Relaxed structures: CdSiAs2

Films of CdSiAs2 with (11-20) faces were cut to different thicknesses. Each has the bulk's composition, and bare surfaces. Indices refer to the conventional cell of the ordered crystal (R3m). The in-plane lattice was held at the bulk's, and all atoms relaxed.

The (11-20) surface of CdSiAs2 (R3m), 4.2 Å film, relaxed in PBE (VASP):
8
Lattice="7.2705 -0.0001 0 -2.3809 6.8018 0 0 0 15.0803" pbc="T T F"
As 1.547 6.777 5.947
As 6.149 3.147 6.724
Si 5.72 0.822 7.117
Cd 1.222 4.557 7.328
Cd 2.412 1.157 7.752
Si 4.529 4.223 7.963
As 4.958 6.548 8.356
As 2.737 3.376 9.133

The (11-20) surface of CdSiAs2 (R3m), 6.2 Å film, relaxed in PBE (VASP):
12
Lattice="7.2705 -0.0001 0 -2.3809 6.8018 0 0 0 17.1606" pbc="T T F"
As 3.849 0.207 6.066
As 5.997 3.217 6.597
Cd 1.137 4.517 6.827
Si 5.644 0.957 7.337
Cd 2.781 0.642 8.58
As 2.686 3.291 8.58
Si 4.926 4.038 8.58
As -2.245 6.542 8.58
Si 5.644 0.957 9.823
Cd 1.137 4.517 10.334
As 5.997 3.217 10.564
As 3.849 0.207 11.095

The (11-20) surface of CdSiAs2 (R3m), 8.3 Å film, relaxed in PBE (VASP):
16
Lattice="7.2705 -0.0001 0 -2.3809 6.8018 0 0 0 19.2409" pbc="T T F"
As 3.929 0.155 5.841
As 5.95 3.287 6.692
Cd 1.135 4.563 6.918
Si 5.689 0.932 7.061
Cd 2.711 0.767 8.238
Si 4.784 4.093 8.639
As 4.881 6.671 8.58
As 2.575 3.338 8.704
As 1.385 6.739 10.537
Si 5.975 0.692 10.602
As 6.071 3.27 10.66
Cd 1.52 4.168 11.003
Si 4.499 4.333 12.18
Cd 2.326 1.162 12.323
As 4.76 6.688 12.549
As 2.739 3.556 13.4
